ZnPdAl2 (Fm-3m)

This crystal was modelled from LiPdAl2 (Fm-3m) by replacing Li by Zn.

Method
Structure relaxed by PBE in the program VASP. Relaxed separately: the machine-learned potential PET-OMAD-S.

Computing times, on virtual CPUs of a shared server
Method | k-points | Work | Runs | Total CPU time
PBE (VASP) | 11×11×11 | 5 cells of 4 atoms, relaxed, some with phonons and elastic constants | 69 | 98 min
PET-OMAD-S | n/a | 5 cells of 4 atoms, relaxed, some with phonons and elastic constants | 64 | 0.6 min
This crystal was computed as one of a series. A total includes any relaxation, mostly from another method's geometry, and further runs for band edges, spin states, other properties or references, whose cells and meshes can differ.

A machine-learned potential finds that this structure, once disturbed, distorts and gains at least 83 meV per atom. PBE: This metal's shear constants change too much with the k-mesh or smearing to give. The Fermi velocity is from interpolated bands, which at times puts it 10 to 20% too low. The density of states is a broadened average over interpolated bands, and can be 20% or more from the value at the Fermi level itself.

Structure
The crystal is cubic (Fm-3m). Its primitive cell in POSCAR format:
ZnPdAl2
1.0
0 3.1092 3.1092
3.1092 0 3.1092
3.1092 3.1092 0
Zn Al Pd
1 2 1
Direct
0 0 0
0.25 0.25 0.25
0.75 0.75 0.75
0.5 0.5 0.5

Properties
Property | Method and value
Formation energy (eV/atom) | PBE gives −0.305, PET-OMAD-S gives −0.348
Volume per atom (Å³) | PBE gives 15.03, PET-OMAD-S gives 14.43
Density of states at E_F (states/eV per atom) | PBE gives 0.50
Highest phonon at Γ (cm⁻¹) | PBE gives 223, PET-OMAD-S gives 240
Mean Fermi velocity (10⁵ m/s) | PBE gives 7.4

It has no band gap in PBE.

Stability
At 0 K, PBE finds it unstable against strain, though PBE in the program GPAW finds no imaginary vibration at the zone centre.